Relaxed structures: Rb2VF4

Biaxial strain was applied to Rb2VF4 in the (001) plane. Positive strain is tensile. Indices refer to the conventional cell of the ordered crystal (I4/mmm). The atoms and the rest of the lattice relaxed, so that the only stress is the imposed one.

Rb2VF4 (I4/mmm), spin-polarized, relaxed in r2SCAN+D3(BJ):
{"group": "I4/mmm", "cell": {"a": 4.139, "c": 13.751}, "sites": [["F", "4c", 0, 0.5, 0], ["F", "4e", 0, 0, 0.1512], ["Rb", "4e", 0, 0, 0.3528], ["V", "2a", 0, 0, 0]]}

Rb2VF4 (I4/mmm), spin-polarized, relaxed in LC-ωPBE:
{"group": "I4/mmm", "cell": {"a": 4.195, "c": 13.968}, "sites": [["F", "4c", 0, 0.5, 0], ["F", "4e", 0, 0, 0.1498], ["Rb", "4e", 0, 0, 0.3537], ["V", "2a", 0, 0, 0]]}

Rb2VF4 (I4/mmm), -1% biaxial strain in the (001) plane, spin-polarized, relaxed in HSE06:
{"group": "I4/mmm", "cell": {"a": 4.147, "c": 14.032}, "sites": [["F", "4c", 0, 0.5, 0], ["F", "4e", 0, 0, 0.1495], ["Rb", "4e", 0, 0, 0.3527], ["V", "2a", 0, 0, 0]]}

Rb2VF4 (I4/mmm), -1% biaxial strain in the (001) plane, spin-polarized, relaxed in PBEsol:
{"group": "I4/mmm", "cell": {"a": 4.087, "c": 13.82}, "sites": [["F", "4c", 0, 0.5, 0], ["F", "4e", 0, 0, 0.1502], ["Rb", "4e", 0, 0, 0.3532], ["V", "2a", 0, 0, 0]]}

Rb2VF4 (I4/mmm), -1% biaxial strain in the (001) plane, spin-polarized, relaxed in r2SCAN:
{"group": "I4/mmm", "cell": {"a": 4.117, "c": 13.906}, "sites": [["F", "4c", 0, 0.5, 0], ["F", "4e", 0, 0, 0.1503], ["Rb", "4e", 0, 0, 0.3526], ["V", "2a", 0, 0, 0]]}

Rb2VF4 (I4/mmm), -1% biaxial strain in the (001) plane, spin-polarized, relaxed in r2SCAN+D3(BJ):
{"group": "I4/mmm", "cell": {"a": 4.098, "c": 13.822}, "sites": [["F", "4c", 0, 0.5, 0], ["F", "4e", 0, 0, 0.151], ["Rb", "4e", 0, 0, 0.3522], ["V", "2a", 0, 0, 0]]}

Rb2VF4 (I4/mmm), -1% biaxial strain in the (001) plane, spin-polarized, relaxed in LC-ωPBE:
{"group": "I4/mmm", "cell": {"a": 4.153, "c": 14.047}, "sites": [["F", "4c", 0, 0.5, 0], ["F", "4e", 0, 0, 0.1495], ["Rb", "4e", 0, 0, 0.3532], ["V", "2a", 0, 0, 0]]}

Rb2VF4 (I4/mmm), -0.5% biaxial strain in the (001) plane, spin-polarized, relaxed in HSE06:
{"group": "I4/mmm", "cell": {"a": 4.168, "c": 13.99}, "sites": [["F", "4c", 0, 0.5, 0], ["F", "4e", 0, 0, 0.1496], ["Rb", "4e", 0, 0, 0.3529], ["V", "2a", 0, 0, 0]]}

Rb2VF4 (I4/mmm), -0.5% biaxial strain in the (001) plane, spin-polarized, relaxed in PBEsol:
{"group": "I4/mmm", "cell": {"a": 4.108, "c": 13.782}, "sites": [["F", "4c", 0, 0.5, 0], ["F", "4e", 0, 0, 0.1503], ["Rb", "4e", 0, 0, 0.3535], ["V", "2a", 0, 0, 0]]}

Rb2VF4 (I4/mmm), -0.5% biaxial strain in the (001) plane, spin-polarized, relaxed in r2SCAN:
{"group": "I4/mmm", "cell": {"a": 4.138, "c": 13.868}, "sites": [["F", "4c", 0, 0.5, 0], ["F", "4e", 0, 0, 0.1504], ["Rb", "4e", 0, 0, 0.3529], ["V", "2a", 0, 0, 0]]}

Rb2VF4 (I4/mmm), -0.5% biaxial strain in the (001) plane, spin-polarized, relaxed in r2SCAN+D3(BJ):
{"group": "I4/mmm", "cell": {"a": 4.119, "c": 13.786}, "sites": [["F", "4c", 0, 0.5, 0], ["F", "4e", 0, 0, 0.1511], ["Rb", "4e", 0, 0, 0.3525], ["V", "2a", 0, 0, 0]]}

Rb2VF4 (I4/mmm), -0.5% biaxial strain in the (001) plane, spin-polarized, relaxed in LC-ωPBE:
{"group": "I4/mmm", "cell": {"a": 4.174, "c": 14.007}, "sites": [["F", "4c", 0, 0.5, 0], ["F", "4e", 0, 0, 0.1496], ["Rb", "4e", 0, 0, 0.3534], ["V", "2a", 0, 0, 0]]}

Rb2VF4 (I4/mmm), +0.5% biaxial strain in the (001) plane, spin-polarized, relaxed in HSE06:
{"group": "I4/mmm", "cell": {"a": 4.21, "c": 13.91}, "sites": [["F", "4c", 0, 0.5, 0], ["F", "4e", 0, 0, 0.1499], ["Rb", "4e", 0, 0, 0.3534], ["V", "2a", 0, 0, 0]]}

Rb2VF4 (I4/mmm), +0.5% biaxial strain in the (001) plane, spin-polarized, relaxed in PBEsol:
{"group": "I4/mmm", "cell": {"a": 4.149, "c": 13.706}, "sites": [["F", "4c", 0, 0.5, 0], ["F", "4e", 0, 0, 0.1506], ["Rb", "4e", 0, 0, 0.354], ["V", "2a", 0, 0, 0]]}

Rb2VF4 (I4/mmm), +0.5% biaxial strain in the (001) plane, spin-polarized, relaxed in r2SCAN:
{"group": "I4/mmm", "cell": {"a": 4.179, "c": 13.796}, "sites": [["F", "4c", 0, 0.5, 0], ["F", "4e", 0, 0, 0.1507], ["Rb", "4e", 0, 0, 0.3535], ["V", "2a", 0, 0, 0]]}

Rb2VF4 (I4/mmm), +0.5% biaxial strain in the (001) plane, spin-polarized, relaxed in r2SCAN+D3(BJ):
{"group": "I4/mmm", "cell": {"a": 4.16, "c": 13.717}, "sites": [["F", "4c", 0, 0.5, 0], ["F", "4e", 0, 0, 0.1514], ["Rb", "4e", 0, 0, 0.3531], ["V", "2a", 0, 0, 0]]}

Rb2VF4 (I4/mmm), +0.5% biaxial strain in the (001) plane, spin-polarized, relaxed in LC-ωPBE:
{"group": "I4/mmm", "cell": {"a": 4.216, "c": 13.93}, "sites": [["F", "4c", 0, 0.5, 0], ["F", "4e", 0, 0, 0.1499], ["Rb", "4e", 0, 0, 0.3539], ["V", "2a", 0, 0, 0]]}

Rb2VF4 (I4/mmm), +1% biaxial strain in the (001) plane, spin-polarized, relaxed in HSE06:
{"group": "I4/mmm", "cell": {"a": 4.231, "c": 13.87}, "sites": [["F", "4c", 0, 0.5, 0], ["F", "4e", 0, 0, 0.1501], ["Rb", "4e", 0, 0, 0.3536], ["V", "2a", 0, 0, 0]]}

Rb2VF4 (I4/mmm), +1% biaxial strain in the (001) plane, spin-polarized, relaxed in PBEsol:
{"group": "I4/mmm", "cell": {"a": 4.17, "c": 13.669}, "sites": [["F", "4c", 0, 0.5, 0], ["F", "4e", 0, 0, 0.1508], ["Rb", "4e", 0, 0, 0.3543], ["V", "2a", 0, 0, 0]]}

Rb2VF4 (I4/mmm), +1% biaxial strain in the (001) plane, spin-polarized, relaxed in r2SCAN:
{"group": "I4/mmm", "cell": {"a": 4.2, "c": 13.76}, "sites": [["F", "4c", 0, 0.5, 0], ["F", "4e", 0, 0, 0.1509], ["Rb", "4e", 0, 0, 0.3538], ["V", "2a", 0, 0, 0]]}

Rb2VF4 (I4/mmm), +1% biaxial strain in the (001) plane, spin-polarized, relaxed in r2SCAN+D3(BJ):
{"group": "I4/mmm", "cell": {"a": 4.181, "c": 13.682}, "sites": [["F", "4c", 0, 0.5, 0], ["F", "4e", 0, 0, 0.1515], ["Rb", "4e", 0, 0, 0.3534], ["V", "2a", 0, 0, 0]]}

Rb2VF4 (I4/mmm), +1% biaxial strain in the (001) plane, spin-polarized, relaxed in LC-ωPBE:
{"group": "I4/mmm", "cell": {"a": 4.237, "c": 13.892}, "sites": [["F", "4c", 0, 0.5, 0], ["F", "4e", 0, 0, 0.1501], ["Rb", "4e", 0, 0, 0.3541], ["V", "2a", 0, 0, 0]]}

Rb2VF4 (I4/mmm), +1% biaxial strain in the (001) plane, other dimensions held, spin-polarized, relaxed in HSE06:
{"group": "I4/mmm", "cell": {"a": 4.231, "c": 13.95}, "sites": [["F", "4c", 0, 0.5, 0], ["F", "4e", 0, 0, 0.1495], ["Rb", "4e", 0, 0, 0.3538], ["V", "2a", 0, 0, 0]]}

Rb2VF4 (I4/mmm), +1% biaxial strain in the (001) plane, other dimensions held, spin-polarized, relaxed in PBEsol:
{"group": "I4/mmm", "cell": {"a": 4.17, "c": 13.744}, "sites": [["F", "4c", 0, 0.5, 0], ["F", "4e", 0, 0, 0.1502], ["Rb", "4e", 0, 0, 0.3544], ["V", "2a", 0, 0, 0]]}

Rb2VF4 (I4/mmm), +1% biaxial strain in the (001) plane, other dimensions held, spin-polarized, relaxed in r2SCAN:
{"group": "I4/mmm", "cell": {"a": 4.2, "c": 13.832}, "sites": [["F", "4c", 0, 0.5, 0], ["F", "4e", 0, 0, 0.1504], ["Rb", "4e", 0, 0, 0.3538], ["V", "2a", 0, 0, 0]]}

Rb2VF4 (I4/mmm), +1% biaxial strain in the (001) plane, other dimensions held, spin-polarized, relaxed in r2SCAN+D3(BJ):
{"group": "I4/mmm", "cell": {"a": 4.181, "c": 13.75}, "sites": [["F", "4c", 0, 0.5, 0], ["F", "4e", 0, 0, 0.151], ["Rb", "4e", 0, 0, 0.3534], ["V", "2a", 0, 0, 0]]}

Rb2VF4 (I4/mmm), +1% biaxial strain in the (001) plane, other dimensions held, spin-polarized, relaxed in LC-ωPBE:
{"group": "I4/mmm", "cell": {"a": 4.237, "c": 13.969}, "sites": [["F", "4c", 0, 0.5, 0], ["F", "4e", 0, 0, 0.1495], ["Rb", "4e", 0, 0, 0.3543], ["V", "2a", 0, 0, 0]]}
